Relaxed structures: PbCdSe2

In PbCdSe2, every Cd atom was replaced by Mg or Hg. Each began in the structure of PbCdSe2, and the atoms and the lattice relaxed within its symmetry.

PbHgSe2 (P-6m2), held on the lattice of PbCdSe2, relaxed in PBE+D3(BJ) (VASP):
{"group": "P-6m2", "cell": {"a": 4.327, "c": 16.584}, "sites": [["Hg", "2g", 0, 0, 0.4065], ["Pb", "2i", "2/3", "1/3", 0.1123], ["Se", "2g", 0, 0, 0.1962], ["Se", "2i", "2/3", "1/3", 0.3669]]}
